Crystal record: Al7P5As2 (R3m)

This crystal was modelled from In7P5As2 (R3m; itself made from InP by substitution) by replacing In by Al.

How was it computed?
Structure relaxed by r2SCAN in our DFT code. Also run on that structure: G0W0@r2SCAN (VASP).

Computing times, on virtual CPUs of a shared AMD EPYC server
Method | k-points | One run
r2SCAN (our DFT code) | 7×7×7 | 2.2 min on 1 CPU
SCAN+rVV10 (VASP) | 7×7×7 | not given
HSE06 (our DFT code) | 4×4×4 | 63 s on 2 CPUs
HSE03 (our DFT code) | 4×4×4 | 72 s on 2 CPUs
G0W0@r2SCAN (VASP) | 3×3×3 | not given
One run is the wall time to compute the 14-atom cell from scratch, at fixed geometry with those k-points, plus any analysis of its bands, orbitals and charges, which differs between methods.

The G0W0@r2SCAN k-mesh misses a band edge, which was reached by a step of 0.57 eV along the r2SCAN bands. The formation energy's elemental references include orthorhombic P. For the thermal conductivity, force constants were fitted to randomly displaced supercells, with k-meshes of their own, for the phonons' Boltzmann equation with three-phonon, four-phonon and isotope scattering. The crystal is perfect, ordered and at its 0 K volume, and conduction and scattering by electrons are left out. With r2SCAN or PBEsol, half of about 90 measured crystals came within a fifth and nine in ten within a factor of 2, not counting the softest and most anharmonic, for which no value is given. A random alloy can conduct several times less than an ordered one, and tens of times less if its masses differ widely. A learned potential lacks long-range dipole forces, and is typically 10 to 25% from DFT.

What does the calculation predict?
Method | Band gap (eV) | Formation energy (eV/atom) | Volume per atom (Å³) | Mean lattice thermal conductivity at 300 K (W/(m K))
r2SCAN | 1.57 | −0.709 | 21.20 | 53.0
G0W0@r2SCAN | 1.96 | n/a | n/a | n/a

In r2SCAN the gap is indirect; the valence edge is mainly As p; the conduction edge is mainly Al p and P s. PBEsol in our DFT code disagrees on the mean lattice thermal conductivity at 300 K, giving 38.4 W/(m K).

What is known of its stability?
At 0 K, r2SCAN finds no imaginary vibration at the zone centre.

Where are the atoms?
data_Al7P5As2
_symmetry_space_group_name_H-M 'R3m'
_symmetry_Int_Tables_number 160
_cell_length_a 3.914
_cell_length_b 3.914
_cell_length_c 67.11
_cell_angle_alpha 90
_cell_angle_beta 90
_cell_angle_gamma 120
loop_
_atom_site_label
_atom_site_fract_x
_atom_site_fract_y
_atom_site_fract_z
P1 0 0 0.0365
P2 0 0 0.75
P3 0 0 0.4636
P4 0 0 0.1771
P5 0 0 0.3229
As1 0 0 0.8918
As2 0 0 0.608
Al1 0 0 0.0011
Al2 0 0 0.7147
Al3 0 0 0.4282
Al4 0 0 0.1418
Al5 0 0 0.8553
Al6 0 0 0.5714
Al7 0 0 0.2876